Relaxed structures: Ba2YCu3O8

Hydrostatic pressure was applied to Ba2YCu3O8. The atoms and the lattice relaxed at each pressure.

Ba2YCu3O8 (P4/mmm), at 2 GPa, relaxed in r2SCAN (VASP):
{"group": "P4/mmm", "cell": {"a": 3.872, "c": 11.355}, "sites": [["Ba", "2h", 0.5, 0.5, 0.1704], ["Cu", "1a", 0, 0, 0], ["Cu", "2g", 0, 0, 0.3467], ["O", "2f", 0, 0.5, 0], ["O", "2g", 0, 0, 0.1717], ["O", "4i", 0, 0.5, 0.3774], ["Y", "1d", 0.5, 0.5, 0.5]]}

Ba2YCu3O8 (P4/mmm), at 2 GPa, relaxed in PBEsol (VASP):
{"group": "P4/mmm", "cell": {"a": 3.851, "c": 11.271}, "sites": [["Ba", "2h", 0.5, 0.5, 0.1702], ["Cu", "1a", 0, 0, 0], ["Cu", "2g", 0, 0, 0.3466], ["O", "2f", 0, 0.5, 0], ["O", "2g", 0, 0, 0.1723], ["O", "4i", 0, 0.5, 0.3776], ["Y", "1d", 0.5, 0.5, 0.5]]}

Ba2YCu3O8 (P4/mmm), at 4 GPa, relaxed in r2SCAN (VASP):
{"group": "P4/mmm", "cell": {"a": 3.859, "c": 11.283}, "sites": [["Ba", "2h", 0.5, 0.5, 0.171], ["Cu", "1a", 0, 0, 0], ["Cu", "2g", 0, 0, 0.3473], ["O", "2f", 0, 0.5, 0], ["O", "2g", 0, 0, 0.1719], ["O", "4i", 0, 0.5, 0.3771], ["Y", "1d", 0.5, 0.5, 0.5]]}

Ba2YCu3O8 (P4/mmm), at 4 GPa, relaxed in PBEsol (VASP):
{"group": "P4/mmm", "cell": {"a": 3.839, "c": 11.198}, "sites": [["Ba", "2h", 0.5, 0.5, 0.1708], ["Cu", "1a", 0, 0, 0], ["Cu", "2g", 0, 0, 0.3472], ["O", "2f", 0, 0.5, 0], ["O", "2g", 0, 0, 0.1726], ["O", "4i", 0, 0.5, 0.3772], ["Y", "1d", 0.5, 0.5, 0.5]]}

Ba2YCu3O8 (P4/mmm), at 8 GPa, relaxed in r2SCAN (VASP):
{"group": "P4/mmm", "cell": {"a": 3.835, "c": 11.154}, "sites": [["Ba", "2h", 0.5, 0.5, 0.1719], ["Cu", "1a", 0, 0, 0], ["Cu", "2g", 0, 0, 0.3483], ["O", "2f", 0, 0.5, 0], ["O", "2g", 0, 0, 0.1723], ["O", "4i", 0, 0.5, 0.3766], ["Y", "1d", 0.5, 0.5, 0.5]]}

Ba2YCu3O8 (P4/mmm), at 8 GPa, relaxed in PBEsol (VASP):
{"group": "P4/mmm", "cell": {"a": 3.815, "c": 11.066}, "sites": [["Ba", "2h", 0.5, 0.5, 0.1719], ["Cu", "1a", 0, 0, 0], ["Cu", "2g", 0, 0, 0.3483], ["O", "2f", 0, 0.5, 0], ["O", "2g", 0, 0, 0.173], ["O", "4i", 0, 0.5, 0.3766], ["Y", "1d", 0.5, 0.5, 0.5]]}
